Computed properties of YAsSb (P4/nmm)

This crystal was derived from UAsSb (P4/nmm) by replacing U by Y.

Method
PBEsol: plane-wave DFT (VASP), gave the structure
HSE06: hybrid DFT (our DFT code), at the PBEsol geometry
PET-OMat-S: machine-learned potential, relaxed for itself

Computing times, on virtual CPUs of a shared AMD EPYC server
Method | k-points | One run
PBEsol (VASP) | 8×8×2 | not given
r2SCAN (our DFT code) | 8×8×2 | 46 s on 1 CPU
HSE06 (our DFT code) | 8×8×2 | 4.1 min on 12 CPUs
PET-OMat-S | n/a | under 1 s on 1 CPU
One run is the wall time to compute the 12-atom cell from scratch, at fixed geometry with those k-points, plus any analysis of its bands, orbitals and charges, which differs between methods.

HSE06 tends to make a metal's bands too wide and its moments too large, so a GGA is often nearer to measurement. The density of states is a broadened average over interpolated bands, and can be 20% or more from the value at the Fermi level itself.

Structure
The crystal is tetragonal (P4/nmm). Its 12-atom cell in JSON:
{"lattice_angstrom": [[4.184, 0.0, 0.0], [0.0, 4.184, 0.0], [0.0, 0.0, 16.483]], "species": ["As", "As", "As", "As", "Sb", "Sb", "Sb", "Sb", "Y", "Y", "Y", "Y"], "fractional": [[0.0, 0.5, 0.1695], [0.5, 0.0, 0.3305], [0.0, 0.5, 0.6695], [0.5, 0.0, 0.8305], [0.5, 0.5, 0.0], [0.0, 0.0, 0.0], [0.5, 0.5, 0.5], [0.0, 0.0, 0.5], [0.0, 0.5, 0.3415], [0.5, 0.0, 0.1585], [0.0, 0.5, 0.8415], [0.5, 0.0, 0.6585]]}

Stability
At 0 K, r2SCAN in our DFT code finds it unstable, with imaginary vibration at the zone centre (down to 29i cm⁻¹).

Properties
Method | Formation energy (eV/atom) | Volume per atom (Å³) | Density of states within 0.4 eV of E_F (states/eV per atom)
PBEsol | −0.821 | 24.05 | 0.61
HSE06 | n/a | n/a | 0.54
PET-OMat-S | −0.780 | 25.21 | n/a

It has no band gap in PBEsol, and the states at the Fermi level are mainly As p, Sb p and Y d. It has none in HSE06 either.